Computed properties of Zr3TiV4Ge4 (I4mm)

Zr3TiV4Ge4 was derived from HfVGe (P4/nmm) by replacing 75% of the Hf by Zr in an ordered pattern, then replacing Hf by Ti.

Method
We optimised the atoms and lattice with plane-wave r2SCAN in our DFT code, keeping the symmetry. For comparison we relaxed it with PBEsol (our DFT code), the machine-learned potential PET-MAD-S 1.6 and SOGGA (VASP).

Computing times, on virtual CPUs of a shared AMD EPYC server
Method | k-points | One run
r2SCAN (our DFT code) | 7×7×7 | 1.8 min on 1 CPU
PBEsol (our DFT code) | 7×7×7 | 67 s on 1 CPU
SOGGA (VASP) | 7×7×7 | not given
r2SCAN+D3(BJ)-ATM (our DFT code) | 7×7×7 | 2.6 min on 2 CPUs
PET-MAD-S 1.6 | n/a | under 1 s on 1 CPU
One run is the wall time to compute the 12-atom cell from scratch, at fixed geometry with those k-points, plus any analysis of its bands, orbitals and charges, which differs between methods.

SOGGA is a GGA for solids, which keeps the gradient expansion to second order. The density of states is a broadened average over interpolated bands, and can be 20% or more from the value at the Fermi level itself.

Structure
{"space_group": "I4mm (No. 107)", "abc_angstrom": [5.207, 5.207, 14.534], "angles": [90, 90, 90], "sites": [["V", "8c", 0.2502, 0.2502, 0.2494], ["Ge", "4b", 0, 0.5, 0.1246], ["Ge", "2a", 0, 0, 0.3733], ["Ge", "2a", 0, 0, 0.8757], ["Zr", "4b", 0, 0.5, 0.4313], ["Zr", "2a", 0, 0, 0.5696], ["Ti", "2a", 0, 0, 0.0718]]}

Stability
At 0 K, r2SCAN finds no imaginary vibration at the zone centre, though PET-MAD-S 1.6 finds almost no stiffness against one strain.

Properties
Property | r2SCAN | PBEsol | PET-MAD-S 1.6 | SOGGA
Formation energy (eV/atom) | −0.710 | −0.698 | −0.706 | −0.731
Volume per atom (Å³) | 16.42 | 16.02 | 16.53 | 15.93
Bulk modulus (GPa) | n/a | 161 | n/a | n/a
Density of states within 0.4 eV of E_F (states/eV per atom) | 0.49 | 0.53 | n/a | 0.52
Shear modulus (GPa) | n/a | 69 | n/a | n/a
Debye temperature from elasticity (K) | n/a | 415 | n/a | n/a

It has no band gap in r2SCAN.